Relaxed structures: Y2PdAg

In Y2PdAg, one Ag atom in 8 was replaced by Zn or Au. All runs used one cell of 32 atoms, in which the atoms and the lattice relaxed.

Y2PdAg (Fm-3m), relaxed in HSE12:
{"group": "Fm-3m", "cell": {"a": 7.141}, "sites": [["Ag", "4b", 0, 0, 0.5], ["Pd", "4a", 0, 0, 0], ["Y", "8c", 0.25, 0.25, 0.25]]}

Zn substituting for Ag in Y2PdAg (Fm-3m), 1 in 8, relaxed in r2SCAN (doubtful: the k-mesh, or the interpolation on it, may be too coarse):
{"group": "Fm-3m", "cell": {"a": 14.218}, "sites": [["Ag", "4a", 0, 0, 0], ["Ag", "24d", 0, 0.25, 0.25], ["Pd", "8c", 0.25, 0.25, 0.25], ["Pd", "24e", 0, 0, 0.2514], ["Y", "32f", 0.1244, 0.1244, 0.3756], ["Y", "32f", 0.1252, 0.1252, 0.1252], ["Zn", "4b", 0, 0, 0.5]]}

Zn substituting for Ag in Y2PdAg (Fm-3m), 1 in 8, relaxed in PBEsol (doubtful: the k-mesh, or the interpolation on it, may be too coarse):
{"group": "Fm-3m", "cell": {"a": 14.066}, "sites": [["Ag", "4a", 0, 0, 0], ["Ag", "24d", 0, 0.25, 0.25], ["Pd", "8c", 0.25, 0.25, 0.25], ["Pd", "24e", 0, 0, 0.2514], ["Y", "32f", 0.1244, 0.1244, 0.3756], ["Y", "32f", 0.1252, 0.1252, 0.1252], ["Zn", "4b", 0, 0, 0.5]]}

Zn substituting for Ag in Y2PdAg (Fm-3m), 1 in 8, relaxed in HSE06 (doubtful: the k-mesh, or the interpolation on it, may be too coarse):
{"group": "Fm-3m", "cell": {"a": 14.268}, "sites": [["Ag", "4a", 0, 0, 0], ["Ag", "24d", 0, 0.25, 0.25], ["Pd", "8c", 0.25, 0.25, 0.25], ["Pd", "24e", 0, 0, 0.2518], ["Y", "32f", 0.1245, 0.1245, 0.3755], ["Y", "32f", 0.1252, 0.1252, 0.1252], ["Zn", "4b", 0, 0, 0.5]]}

Zn substituting for Ag in Y2PdAg (Fm-3m), 1 in 8, relaxed in HSE12 (doubtful: the k-mesh, or the interpolation on it, may be too coarse):
{"group": "Fm-3m", "cell": {"a": 14.269}, "sites": [["Ag", "4a", 0, 0, 0], ["Ag", "24d", 0, 0.25, 0.25], ["Pd", "8c", 0.25, 0.25, 0.25], ["Pd", "24e", 0, 0, 0.2517], ["Y", "32f", 0.1245, 0.1245, 0.3755], ["Y", "32f", 0.1253, 0.1253, 0.1253], ["Zn", "4b", 0, 0, 0.5]]}

Au substituting for Ag in Y2PdAg (Fm-3m), 1 in 8, relaxed in r2SCAN:
{"group": "Fm-3m", "cell": {"a": 14.225}, "sites": [["Ag", "4a", 0, 0, 0], ["Ag", "24d", 0, 0.25, 0.25], ["Au", "4b", 0, 0, 0.5], ["Pd", "8c", 0.25, 0.25, 0.25], ["Pd", "24e", 0, 0, 0.2473], ["Y", "32f", 0.1241, 0.1241, 0.3759], ["Y", "32f", 0.1253, 0.1253, 0.1253]]}

Au substituting for Ag in Y2PdAg (Fm-3m), 1 in 8, relaxed in PBEsol:
{"group": "Fm-3m", "cell": {"a": 14.074}, "sites": [["Ag", "4a", 0, 0, 0], ["Ag", "24d", 0, 0.25, 0.25], ["Au", "4b", 0, 0, 0.5], ["Pd", "8c", 0.25, 0.25, 0.25], ["Pd", "24e", 0, 0, 0.2476], ["Y", "32f", 0.1242, 0.1242, 0.3758], ["Y", "32f", 0.1252, 0.1252, 0.1252]]}

Au substituting for Ag in Y2PdAg (Fm-3m), 1 in 8, relaxed in HSE06:
{"group": "Fm-3m", "cell": {"a": 14.272}, "sites": [["Ag", "4a", 0, 0, 0], ["Ag", "24d", 0, 0.25, 0.25], ["Au", "4b", 0, 0, 0.5], ["Pd", "8c", 0.25, 0.25, 0.25], ["Pd", "24e", 0, 0, 0.2476], ["Y", "32f", 0.124, 0.124, 0.376], ["Y", "32f", 0.1253, 0.1253, 0.1253]]}

Au substituting for Ag in Y2PdAg (Fm-3m), 1 in 8, relaxed in HSE12:
{"group": "Fm-3m", "cell": {"a": 14.272}, "sites": [["Ag", "4a", 0, 0, 0], ["Ag", "24d", 0, 0.25, 0.25], ["Au", "4b", 0, 0, 0.5], ["Pd", "8c", 0.25, 0.25, 0.25], ["Pd", "24e", 0, 0, 0.2478], ["Y", "32f", 0.124, 0.124, 0.376], ["Y", "32f", 0.1253, 0.1253, 0.1253]]}
